Crystal record: Pb4SnS2Te3 (R-3m)

The starting structure is that of Pb4SnTe5 (R-3m), with 2/5 of the Te replaced by S in one ordered arrangement.

Method
VASP relaxed the cell in r2SCAN, with PBE PAW potentials (S, Sn_d, Te, Pb_d), a 450 eV cutoff, Gaussian smearing of 0.02 eV. That geometry also served for BLYP (VASP). A copy was also relaxed with PBEsol (Quantum ESPRESSO) and the machine-learned potential MACE-MPA-0.

Computing times, on virtual CPUs of a shared Intel Xeon server
Method | k-points | One run
r2SCAN (VASP) | 6×6×6 | not given
PBEsol (Quantum ESPRESSO) | 6×6×6 | 7.7 min on 8 CPUs
BLYP (VASP) | 6×6×6 | not given
HSE03 (VASP) | 4×4×4 | not given
MACE-MPA-0 | n/a | under 1 s on 1 CPU
One run is the wall time to compute the 10-atom cell from scratch, at fixed geometry with those k-points, plus any analysis of its bands, orbitals and charges, which differs between methods.

Spin-orbit coupling is left out of the properties listed below, though the crystal holds Pb and Te. The formation energy's elemental references include the S8 molecule.

Properties
Property | Method and value
Band gap (eV) | r2SCAN gives 0.58, PBEsol gives 0.22, BLYP gives 0.46
Formation energy (eV/atom) | r2SCAN gives −0.491, PBEsol gives −0.405, MACE-MPA-0 gives −0.421
Volume per atom (Å³) | r2SCAN gives 30.89, PBEsol gives 29.56, MACE-MPA-0 gives 31.45
Bulk modulus (GPa) | MACE-MPA-0 gives 42
Harmonic-mean electron mass (m_e) | r2SCAN gives 0.208, BLYP gives 0.168
Shear modulus (GPa) | MACE-MPA-0 gives 21

In r2SCAN the gap is direct; the valence edge is mainly Te p and Pb s.

Stability
The polar vibrations of monochalcogenides of Ge, Sn or Pb are sensitive to the pseudopotential, the basis and, with a narrow gap or none, the k-mesh. Under one functional, two programs can differ on them by tens of cm⁻¹, and even on whether the cell is stable, so a difference between methods needn't come from the functional. At 0 K, PBEsol in the program VASP finds it unstable, with imaginary vibration at the zone centre (down to 33i cm⁻¹).

Structure
Trigonal, R-3m (No. 166, hexagonal axes), with a = 4.441 Å, c = 54.261 Å
S 6c (0, 0, 0.3052)
Sn 3a (0, 0, 0)
Te 3b (0, 0, 1/2), 6c (0, 0, 0.0941)
Pb 6c (0, 0, 0.3910), 6c (0, 0, 0.2030)

Sn has 6 S at 2.98 Å.